Relaxed structures: HfZrZn4

Films of HfZrZn4 with (100) faces were cut to different thicknesses. Each has the bulk's composition, and bare surfaces. Indices refer to the conventional cell of the ordered crystal (Immm). On the hexagonal axes of the simpler crystal in which Zr and Hf aren't told apart, (100) is of the type {11-20}. The in-plane lattice was held at the bulk's, and all atoms relaxed.

HfZrZn4 (Immm), relaxed in r2SCAN+SOC:
{"group": "Immm", "cell": {"a": 4.269, "b": 6.361, "c": 7.398}, "sites": [["Hf", "2a", 0, 0, 0], ["Zn", "8l", 0, 0.2581, 0.3333], ["Zr", "2d", 0, 0.5, 0]]}

The (100) surface of HfZrZn4 (Immm), 4.3 Å film, relaxed in r2SCAN:
12
Lattice="7.3977 0 0 0 6.367 0 0 0 15.1272" pbc="T T F"
Zn 1.39 1.72 6.224
Zn 6.007 1.72 6.224
Zn 1.39 4.647 6.224
Zn 6.007 4.647 6.224
Zr 3.699 0 6.941
Hf 3.699 3.184 7.219
Hf 0 0 7.909
Zr 0 3.184 8.186
Zn 2.309 1.464 8.904
Zn 5.089 1.464 8.904
Zn 2.309 4.903 8.904
Zn 5.089 4.903 8.904

The (100) surface of HfZrZn4 (Immm), 4.3 Å film, relaxed in PBEsol:
12
Lattice="7.3695 0 0 0 6.2757 0 0 0 15.1272" pbc="T T F"
Zn 1.39 1.71 6.238
Zn 5.98 1.71 6.238
Zn 1.39 4.566 6.238
Zn 5.98 4.566 6.238
Zr 3.685 0 6.868
Hf 3.685 3.138 7.22
Hf 0 0 7.907
Zr 0 3.138 8.259
Zn 2.295 1.428 8.89
Zn 5.074 1.428 8.89
Zn 2.295 4.847 8.89
Zn 5.074 4.847 8.89

The (100) surface of HfZrZn4 (Immm), 4.3 Å film, relaxed in r2SCAN+SOC:
12
Lattice="7.3981 0 0 0 6.3616 0 0 0 15.1272" pbc="T T F"
Zn 1.389 1.722 6.23
Zn 6.009 1.722 6.23
Zn 1.389 4.64 6.23
Zn 6.009 4.64 6.23
Zr 3.699 0 6.922
Hf 3.699 3.181 7.216
Hf 0 0 7.911
Zr 0 3.181 8.205
Zn 2.31 1.459 8.897
Zn 5.088 1.459 8.897
Zn 2.31 4.903 8.897
Zn 5.088 4.903 8.897

The (100) surface of HfZrZn4 (Immm), 6.4 Å film, relaxed in r2SCAN:
18
Lattice="7.3977 0 0 0 6.367 0 0 0 17.2544" pbc="T T F"
Zn 1.264 1.62 6.401
Zn 6.133 1.62 6.401
Zn 1.264 4.747 6.401
Zn 6.133 4.747 6.401
Zr 3.699 0 6.534
Hf 3.699 3.184 6.703
Hf 0 0 8.627
Zn 2.44 1.495 8.627
Zn 4.957 1.495 8.627
Zr 0 3.184 8.627
Zn 2.44 4.872 8.627
Zn 4.957 4.872 8.627
Hf 3.699 3.184 10.552
Zr 3.699 0 10.721
Zn 1.264 1.62 10.853
Zn 6.133 1.62 10.853
Zn 1.264 4.747 10.853
Zn 6.133 4.747 10.853

The (100) surface of HfZrZn4 (Immm), 6.4 Å film, relaxed in PBEsol:
18
Lattice="7.3695 0 0 0 6.2757 0 0 0 17.2544" pbc="T T F"
Zn 1.259 1.598 6.398
Zn 6.11 1.598 6.398
Zn 1.259 4.678 6.398
Zn 6.11 4.678 6.398
Zr 3.685 0 6.559
Hf 3.685 3.138 6.705
Hf 0 0 8.627
Zn 2.429 1.483 8.627
Zn 4.941 1.483 8.627
Zr 0 3.138 8.627
Zn 2.429 4.792 8.627
Zn 4.941 4.792 8.627
Hf 3.685 3.138 10.549
Zr 3.685 0 10.695
Zn 1.259 1.598 10.856
Zn 6.11 1.598 10.856
Zn 1.259 4.678 10.856
Zn 6.11 4.678 10.856

The (100) surface of HfZrZn4 (Immm), 6.4 Å film, relaxed in r2SCAN+SOC:
18
Lattice="7.3981 0 0 0 6.3616 0 0 0 17.2544" pbc="T T F"
Zn 1.265 1.621 6.402
Zn 6.133 1.621 6.402
Zn 1.265 4.74 6.402
Zn 6.133 4.74 6.402
Zr 3.699 0 6.53
Hf 3.699 3.181 6.709
Hf 0 0 8.627
Zn 2.44 1.487 8.627
Zn 4.958 1.487 8.627
Zr 0 3.181 8.627
Zn 2.44 4.875 8.627
Zn 4.958 4.875 8.627
Hf 3.699 3.181 10.545
Zr 3.699 0 10.725
Zn 1.265 1.621 10.853
Zn 6.133 1.621 10.853
Zn 1.265 4.74 10.853
Zn 6.133 4.74 10.853

The (100) surface of HfZrZn4 (Immm), 8.5 Å film, relaxed in r2SCAN:
24
Lattice="7.3977 0 0 0 6.367 0 0 0 19.3815" pbc="T T F"
Zn 1.284 1.64 6.376
Zn 6.113 1.64 6.376
Zn 1.284 4.727 6.376
Zn 6.113 4.727 6.376
Zr 3.699 0 6.555
Hf 3.699 3.184 6.576
Hf 0 0 8.465
Zn 2.468 1.656 8.648
Zn 4.929 1.656 8.648
Zr 0 3.184 8.619
Zn 2.468 4.711 8.648
Zn 4.929 4.711 8.648
Zn 1.231 1.528 10.734
Zn 6.167 1.528 10.734
Zn 1.231 4.839 10.734
Zn 6.167 4.839 10.734
Zr 3.699 0 10.763
Hf 3.699 3.184 10.916
Hf 0 0 12.806
Zr 0 3.184 12.827
Zn 2.415 1.544 13.006
Zn 4.983 1.544 13.006
Zn 2.415 4.823 13.006
Zn 4.983 4.823 13.006

The (100) surface of HfZrZn4 (Immm), 8.5 Å film, relaxed in PBEsol:
24
Lattice="7.3695 0 0 0 6.2757 0 0 0 19.3815" pbc="T T F"
Zn 1.28 1.595 6.37
Zn 6.09 1.595 6.37
Zn 1.28 4.68 6.37
Zn 6.09 4.68 6.37
Zr 3.685 0 6.541
Hf 3.685 3.138 6.686
Hf 0 0 8.493
Zr 0 3.138 8.517
Zn 2.456 1.476 8.656
Zn 4.913 1.476 8.656
Zn 2.456 4.799 8.656
Zn 4.913 4.799 8.656
Zn 1.229 1.662 10.725
Zn 6.141 1.662 10.725
Zn 1.229 4.614 10.725
Zn 6.141 4.614 10.725
Zr 3.685 0 10.865
Hf 3.685 3.138 10.888
Hf 0 0 12.696
Zr 0 3.138 12.84
Zn 2.405 1.542 13.011
Zn 4.965 1.542 13.011
Zn 2.405 4.733 13.011
Zn 4.965 4.733 13.011

The (100) surface of HfZrZn4 (Immm), 8.5 Å film, relaxed in r2SCAN+SOC:
24
Lattice="7.3981 0 0 0 6.3616 0 0 0 19.3815" pbc="T T F"
Zn 1.284 1.638 6.377
Zn 6.114 1.638 6.377
Zn 1.284 4.724 6.377
Zn 6.114 4.724 6.377
Zr 3.699 0 6.555
Hf 3.699 3.181 6.578
Hf 0 0 8.467
Zn 2.468 1.649 8.647
Zn 4.93 1.649 8.647
Zr 0 3.181 8.613
Zn 2.468 4.713 8.647
Zn 4.93 4.713 8.647
Zn 1.231 1.532 10.734
Zn 6.167 1.532 10.734
Zn 1.231 4.829 10.734
Zn 6.167 4.829 10.734
Zr 3.699 0 10.768
Hf 3.699 3.181 10.915
Hf 0 0 12.803
Zr 0 3.181 12.827
Zn 2.415 1.543 13.005
Zn 4.983 1.543 13.005
Zn 2.415 4.818 13.005
Zn 4.983 4.818 13.005
